Relaxed structures: WMn2

In WMn2, one Mn atom in 24 (site 1 of 2) was replaced by Mg, Fe or Mo. All runs used one cell of 36 atoms, in which the atoms and the lattice relaxed.

WMn2 (P63/mmc), relaxed in r2SCAN (our DFT code):
{"group": "P6_3/mmc", "cell": {"a": 4.675, "c": 7.69}, "sites": [["Mn", "2a", 0, 0, 0], ["Mn", "6h", 0.1723, 0.3447, 0.75], ["W", "4f", "1/3", "2/3", 0.065]]}

WMn2 (P63/mmc), relaxed in PBEsol (our DFT code):
{"group": "P6_3/mmc", "cell": {"a": 4.657, "c": 7.672}, "sites": [["Mn", "2a", 0, 0, 0], ["Mn", "6h", 0.172, 0.344, 0.25], ["W", "4f", "1/3", "2/3", 0.5652]]}

WMn2 (P63/mmc), relaxed in SOGGA (VASP):
{"group": "P6_3/mmc", "cell": {"a": 4.649, "c": 7.658}, "sites": [["Mn", "2a", 0, 0, 0], ["Mn", "6h", 0.1717, 0.3434, 0.75], ["W", "4f", "1/3", "2/3", 0.0651]]}

WMn2 (P63/mmc), relaxed in r2SCAN+SOC (our DFT code):
{"group": "P6_3/mmc", "cell": {"a": 4.676, "c": 7.688}, "sites": [["Mn", "2a", 0, 0, 0], ["Mn", "6h", 0.1724, 0.3449, 0.75], ["W", "4f", "1/3", "2/3", 0.0649]]}

Mg substituting for Mn (site 1 of 2) in WMn2 (P63/mmc), 1 in 24, relaxed in r2SCAN (our DFT code):
{"group": "P-31m", "cell": {"a": 8.115, "c": 7.744}, "sites": [["Mg", "1a", 0, 0, 0], ["Mn", "1b", 0, 0, 0.5], ["Mn", "2c", "1/3", "2/3", 0], ["Mn", "2d", "1/3", "2/3", 0.5], ["Mn", "6k", 0, 0.1764, 0.7418], ["Mn", "12l", 0.1619, 0.4937, 0.7504], ["W", "6k", 0, 0.3352, 0.4364], ["W", "6k", 0, 0.3372, 0.0671]]}

Mg substituting for Mn (site 1 of 2) in WMn2 (P63/mmc), 1 in 24, relaxed in PBEsol (our DFT code):
{"group": "P-31m", "cell": {"a": 8.088, "c": 7.715}, "sites": [["Mg", "1a", 0, 0, 0], ["Mn", "1b", 0, 0, 0.5], ["Mn", "2c", "1/3", "2/3", 0], ["Mn", "2d", "1/3", "2/3", 0.5], ["Mn", "6k", 0, 0.1758, 0.2585], ["Mn", "12l", 0.1621, 0.4941, 0.2495], ["W", "6k", 0, 0.335, 0.5636], ["W", "6k", 0, 0.3376, 0.933]]}

Mg substituting for Mn (site 1 of 2) in WMn2 (P63/mmc), 1 in 24, relaxed in SOGGA (VASP):
{"group": "P-31m", "cell": {"a": 8.076, "c": 7.699}, "sites": [["Mg", "1a", 0, 0, 0], ["Mn", "1b", 0, 0, 0.5], ["Mn", "2c", "1/3", "2/3", 0], ["Mn", "2d", "1/3", "2/3", 0.5], ["Mn", "6k", 0, 0.1754, 0.2585], ["Mn", "12l", 0.1623, 0.4944, 0.2496], ["W", "6k", 0, 0.335, 0.5635], ["W", "6k", 0, 0.3375, 0.9332]]}

Mg substituting for Mn (site 1 of 2) in WMn2 (P63/mmc), 1 in 24, relaxed in r2SCAN+SOC (our DFT code):
{"group": "P-31m", "cell": {"a": 8.117, "c": 7.741}, "sites": [["Mg", "1a", 0, 0, 0], ["Mn", "1b", 0, 0, 0.5], ["Mn", "2c", "1/3", "2/3", 0], ["Mn", "2d", "1/3", "2/3", 0.5], ["Mn", "6k", 0, 0.1763, 0.7419], ["Mn", "12l", 0.1618, 0.4937, 0.7505], ["W", "6k", 0, 0.3351, 0.4365], ["W", "6k", 0, 0.3372, 0.0672]]}

Mg substituting for Mn (site 1 of 2) in WMn2 (P63/mmc), 1 in 24, relaxed in HSE06 (our DFT code) (doubtful: the cells may differ in a second way, such as a distortion that only some of them made, so their differences needn't come from the stated change):
{"group": "P-31m", "cell": {"a": 8.061, "c": 7.71}, "sites": [["Mg", "1a", 0, 0, 0], ["Mn", "1b", 0, 0, 0.5], ["Mn", "2c", "1/3", "2/3", 0], ["Mn", "2d", "1/3", "2/3", 0.5], ["Mn", "6k", 0, 0.1783, 0.7429], ["Mn", "12l", 0.1602, 0.4915, 0.7505], ["W", "6k", 0, 0.335, 0.4362], ["W", "6k", 0, 0.3375, 0.068]]}

Fe substituting for Mn (site 1 of 2) in WMn2 (P63/mmc), 1 in 24, relaxed in r2SCAN (our DFT code):
{"group": "P-31m", "cell": {"a": 8.084, "c": 7.703}, "sites": [["Fe", "1a", 0, 0, 0], ["Mn", "1b", 0, 0, 0.5], ["Mn", "2c", "1/3", "2/3", 0], ["Mn", "2d", "1/3", "2/3", 0.5], ["Mn", "6k", 0, 0.1725, 0.7498], ["Mn", "12l", 0.1607, 0.4945, 0.75], ["W", "6k", 0, 0.3319, 0.0651], ["W", "6k", 0, 0.3334, 0.4346]]}

Fe substituting for Mn (site 1 of 2) in WMn2 (P63/mmc), 1 in 24, relaxed in PBEsol (our DFT code):
{"group": "P-31m", "cell": {"a": 8.054, "c": 7.682}, "sites": [["Fe", "1a", 0, 0, 0], ["Mn", "1b", 0, 0, 0.5], ["Mn", "2c", "1/3", "2/3", 0], ["Mn", "2d", "1/3", "2/3", 0.5], ["Mn", "6k", 0, 0.1721, 0.7499], ["Mn", "12l", 0.1611, 0.4948, 0.75], ["W", "6k", 0, 0.3321, 0.0651], ["W", "6k", 0, 0.3333, 0.4345]]}

Fe substituting for Mn (site 1 of 2) in WMn2 (P63/mmc), 1 in 24, relaxed in SOGGA (VASP):
{"group": "P-31m", "cell": {"a": 8.042, "c": 7.665}, "sites": [["Fe", "1a", 0, 0, 0], ["Mn", "1b", 0, 0, 0.5], ["Mn", "2c", "1/3", "2/3", 0], ["Mn", "2d", "1/3", "2/3", 0.5], ["Mn", "6k", 0, 0.1718, 0.7499], ["Mn", "12l", 0.1614, 0.495, 0.75], ["W", "6k", 0, 0.3322, 0.065], ["W", "6k", 0, 0.3334, 0.4347]]}

Fe substituting for Mn (site 1 of 2) in WMn2 (P63/mmc), 1 in 24, relaxed in r2SCAN+SOC (our DFT code):
{"group": "P-31m", "cell": {"a": 8.085, "c": 7.702}, "sites": [["Fe", "1a", 0, 0, 0], ["Mn", "1b", 0, 0, 0.5], ["Mn", "2c", "1/3", "2/3", 0], ["Mn", "2d", "1/3", "2/3", 0.5], ["Mn", "6k", 0, 0.1726, 0.7499], ["Mn", "12l", 0.1605, 0.4944, 0.75], ["W", "6k", 0, 0.3319, 0.0651], ["W", "6k", 0, 0.3333, 0.4347]]}

Fe substituting for Mn (site 1 of 2) in WMn2 (P63/mmc), 1 in 24, relaxed in HSE06 (our DFT code) (doubtful: the cells may differ in a second way, such as a distortion that only some of them made, so their differences needn't come from the stated change):
{"group": "P-31m", "cell": {"a": 8.039, "c": 7.653}, "sites": [["Fe", "1a", 0, 0, 0], ["Mn", "1b", 0, 0, 0.5], ["Mn", "2c", "1/3", "2/3", 0], ["Mn", "2d", "1/3", "2/3", 0.5], ["Mn", "6k", 0, 0.1755, 0.7497], ["Mn", "12l", 0.158, 0.4922, 0.75], ["W", "6k", 0, 0.3311, 0.0649], ["W", "6k", 0, 0.3335, 0.4346]]}

Mo substituting for Mn (site 1 of 2) in WMn2 (P63/mmc), 1 in 24, relaxed in r2SCAN (our DFT code):
{"group": "P-31m", "cell": {"a": 8.147, "c": 7.707}, "sites": [["Mn", "1b", 0, 0, 0.5], ["Mn", "2c", "1/3", "2/3", 0], ["Mn", "2d", "1/3", "2/3", 0.5], ["Mn", "6k", 0, 0.1768, 0.7422], ["Mn", "12l", 0.1624, 0.4939, 0.7498], ["Mo", "1a", 0, 0, 0], ["W", "6k", 0, 0.3352, 0.435], ["W", "6k", 0, 0.339, 0.0648]]}

Mo substituting for Mn (site 1 of 2) in WMn2 (P63/mmc), 1 in 24, relaxed in PBEsol (our DFT code):
{"group": "P-31m", "cell": {"a": 8.107, "c": 7.698}, "sites": [["Mn", "1b", 0, 0, 0.5], ["Mn", "2c", "1/3", "2/3", 0], ["Mn", "2d", "1/3", "2/3", 0.5], ["Mn", "6k", 0, 0.1759, 0.7426], ["Mn", "12l", 0.1624, 0.4947, 0.7499], ["Mo", "1a", 0, 0, 0], ["W", "6k", 0, 0.3348, 0.4351], ["W", "6k", 0, 0.3387, 0.0659]]}

Mo substituting for Mn (site 1 of 2) in WMn2 (P63/mmc), 1 in 24, relaxed in SOGGA (VASP):
{"group": "P-31m", "cell": {"a": 8.095, "c": 7.681}, "sites": [["Mn", "1b", 0, 0, 0.5], ["Mn", "2c", "1/3", "2/3", 0], ["Mn", "2d", "1/3", "2/3", 0.5], ["Mn", "6k", 0, 0.1755, 0.7427], ["Mn", "12l", 0.1626, 0.495, 0.7499], ["Mo", "1a", 0, 0, 0], ["W", "6k", 0, 0.3348, 0.4353], ["W", "6k", 0, 0.3386, 0.0657]]}

Mo substituting for Mn (site 1 of 2) in WMn2 (P63/mmc), 1 in 24, relaxed in r2SCAN+SOC (our DFT code):
{"group": "P-31m", "cell": {"a": 8.146, "c": 7.708}, "sites": [["Mn", "1b", 0, 0, 0.5], ["Mn", "2c", "1/3", "2/3", 0], ["Mn", "2d", "1/3", "2/3", 0.5], ["Mn", "6k", 0, 0.1768, 0.2578], ["Mn", "12l", 0.1622, 0.4939, 0.2502], ["Mo", "1a", 0, 0, 0], ["W", "6k", 0, 0.3351, 0.5649], ["W", "6k", 0, 0.339, 0.9351]]}

Mo substituting for Mn (site 1 of 2) in WMn2 (P63/mmc), 1 in 24, relaxed in HSE06 (our DFT code) (doubtful: the cells may differ in a second way, such as a distortion that only some of them made, so their differences needn't come from the stated change):
{"group": "P-31m", "cell": {"a": 8.169, "c": 7.562}, "sites": [["Mn", "1b", 0, 0, 0.5], ["Mn", "2c", "1/3", "2/3", 0], ["Mn", "2d", "1/3", "2/3", 0.5], ["Mn", "6k", 0, 0.1797, 0.7405], ["Mn", "12l", 0.1592, 0.4918, 0.749], ["Mo", "1a", 0, 0, 0], ["W", "6k", 0, 0.3345, 0.4393], ["W", "6k", 0, 0.3388, 0.0572]]}
